Relaxed structures: CrAu4

In CrAu4, every Cr atom was replaced by Mn, Mo or Lu. Each began in the structure of CrAu4, and the atoms and the lattice relaxed within its symmetry.

CrAu4 (C2/m), spin-polarized, relaxed in PBEsol (VASP):
{"group": "C2/m", "cell": {"a": 9.054, "b": 3.977, "c": 6.399, "beta": 134.5}, "sites": [["Au", "4i", 0.1027, 0.5, 0.806], ["Au", "4i", 0.2039, 0, 0.6018], ["Cr", "2a", 0, 0, 0]]}

MnAu4 (C2/m), spin-polarized, not the ground state, relaxed in PBEsol (VASP):
{"group": "C2/m", "cell": {"a": 9.075, "b": 3.964, "c": 6.433, "beta": 134.76}, "sites": [["Au", "4i", 0.1023, 0.5, 0.8068], ["Au", "4i", 0.2047, 0, 0.6029], ["Mn", "2a", 0, 0, 0]]}

MoAu4 (C2/m), spin-polarized, relaxed in PBEsol (VASP):
{"group": "C2/m", "cell": {"a": 9.014, "b": 4.088, "c": 6.359, "beta": 134.69}, "sites": [["Au", "4i", 0.1054, 0.5, 0.8085], ["Au", "4i", 0.2051, 0, 0.6], ["Mo", "2a", 0, 0, 0]]}

LuAu4 (C2/m), relaxed in PBEsol (VASP):
{"group": "C2/m", "cell": {"a": 9.381, "b": 4.093, "c": 6.63, "beta": 134.96}, "sites": [["Au", "4i", 0.101, 0.5, 0.4019], ["Au", "4i", 0.1994, 0, 0.8004], ["Lu", "2a", 0, 0, 0]]}

MoAu4 (C2/m), held on the lattice of CrAu4, spin-polarized, relaxed in PBEsol (VASP):
{"group": "C2/m", "cell": {"a": 9.054, "b": 3.977, "c": 6.399, "beta": 134.5}, "sites": [["Au", "4i", 0.1055, 0.5, 0.8086], ["Au", "4i", 0.2045, 0, 0.5993], ["Mo", "2a", 0, 0, 0]]}
